Relaxed structures: MoFe

Films of MoFe with (010) faces were cut to different thicknesses. Each has the bulk's composition, and bare surfaces. Indices refer to the conventional cell of the ordered crystal (Cmme). On the cubic axes of the simpler crystal in which Fe and Mo aren't told apart, (010) is of the type {110}. The in-plane lattice was held at the bulk's, and all atoms relaxed.

MoFe (Cmme), spin-polarized, relaxed in PBEsol (VASP):
{"group": "Cmme", "cell": {"a": 3.103, "b": 4.169, "c": 8.206}, "sites": [["Fe", "4g", 0, 0.25, 0.1121], ["Mo", "4g", 0, 0.25, 0.639]]}

The (010) surface of MoFe (Cmme), 4.2 Å film, spin-polarized, relaxed in PBEsol (VASP):
8
Lattice="8.2062 0 0 0 3.1029 0 0 0 15.0844" pbc="T T F"
Mo 2.956 0 6.592
Fe 7.306 0 6.585
Fe 0.9 1.551 6.585
Mo 5.251 1.551 6.592
Fe 0.9 0 8.5
Mo 5.251 0 8.492
Mo 2.956 1.551 8.492
Fe 7.306 1.551 8.5

The (010) surface of MoFe (Cmme), 6.3 Å film, spin-polarized, relaxed in PBEsol (VASP):
12
Lattice="8.2062 0 0 0 3.1029 0 0 0 17.1688" pbc="T T F"
Mo 3.052 0 6.469
Mo 5.154 1.551 6.469
Fe 7.26 0 6.68
Fe 0.946 1.551 6.68
Fe 0.953 0 8.584
Mo 5.208 0 8.584
Mo 2.998 1.551 8.584
Fe 7.253 1.551 8.584
Fe 7.26 0 10.489
Fe 0.946 1.551 10.489
Mo 3.052 0 10.7
Mo 5.154 1.551 10.7

The (010) surface of MoFe (Cmme), 8.3 Å film, spin-polarized, relaxed in PBEsol (VASP):
16
Lattice="8.2062 0 0 0 3.1029 0 0 0 19.2531" pbc="T T F"
Mo 3.007 0 6.479
Mo 5.199 1.551 6.479
Fe 7.279 0 6.691
Fe 0.927 1.551 6.691
Mo 5.216 0 8.531
Mo 2.99 1.551 8.531
Fe 0.944 0 8.64
Fe 7.262 1.551 8.64
Fe 7.262 0 10.613
Fe 0.944 1.551 10.613
Mo 2.99 0 10.722
Mo 5.216 1.551 10.722
Fe 0.927 0 12.562
Fe 7.279 1.551 12.562
Mo 5.199 0 12.774
Mo 3.007 1.551 12.774
